Computed properties of Ba2PbWO6 (C2/m)

Ba2PbWO6 was derived from Ba2CaWO6 (C2/m) by replacing Ca by Pb.

VASP relaxed the cell in PBEsol, with PBE PAW potentials (O, Ba_sv_GW, W_sv, Pb_d), a 520 eV cutoff, Gaussian smearing of 0.02 eV. A copy was also relaxed with the hybrid HSE06 (VASP) and the machine-learned potential PET-OMAD-S+D3(BJ).

Computing times, on virtual CPUs of a shared Intel Xeon server
Method | k-points | One run
PBEsol (VASP) | 5×5×5 | 4.8 min on 1 CPU
r2SCAN (VASP) | 5×5×5 | 4.3 min on 8 CPUs
DD-RSH-CAM (VASP) | 3×3×3 | 9.8 min on 12 CPUs
HSE06 (VASP) | 3×3×3 | 7.4 min on 16 CPUs
PET-OMAD-S+D3(BJ) | n/a | under 1 s on 1 CPU
One run is the wall time to compute the 10-atom cell from scratch, at fixed geometry with those k-points, plus any analysis of its bands, orbitals and charges, which differs between methods. One run of DD-RSH-CAM (VASP) leaves out the run for its permittivity. Semilocal runs correct the energies, forces and stresses of HSE06 (VASP) for a coarse k-mesh, and a single run's time leaves them out.

Spin-orbit coupling is left out of the properties listed below, though the crystal holds Pb and W. A static permittivity above about 25 can be sensitive to the pseudopotential for Ba. Programs then differ by 10 to 40%, and two that agree can share an error. The HSE06 k-mesh is coarse, which can put its gap about 0.05 eV off.

Band gap (eV): PBEsol gives 1.82, HSE06 gives 2.98
Formation energy (eV/atom): PBEsol gives −2.435, HSE06 gives −2.370
Volume per atom (Å³): PBEsol gives 15.88, HSE06 gives 16.12, PET-OMAD-S+D3(BJ) gives 15.55
Mean static permittivity: PBEsol gives 73.3
Bulk modulus (GPa): PBEsol gives 110

In PBEsol the valence edge is mainly O p and Pb s; the conduction edge is mainly W d. TASK in the program GPAW has no result, as it didn't converge within the allowed steps.

At 0 K, PBEsol finds no imaginary vibration at the zone centre, though PET-OMAD-S+D3(BJ) finds almost no stiffness against one strain.

The crystal is monoclinic (C2/m). Its primitive cell in extended XYZ format, in Å:
10
Lattice="5.1879 -3.0011 -0.0042 5.1879 3.0011 -0.0042 -3.4846 0 5.1016" pbc="T T T"
O 2.282 0 1.001
O 4.609 0 4.092
O 4.552 -1.36 1.727
O 2.34 1.36 3.366
O 2.34 -1.36 3.366
O 4.552 1.36 1.727
Pb 0 0 0
Ba -0.006 0 3.753
Ba 6.897 0 1.34
W 3.446 0 2.547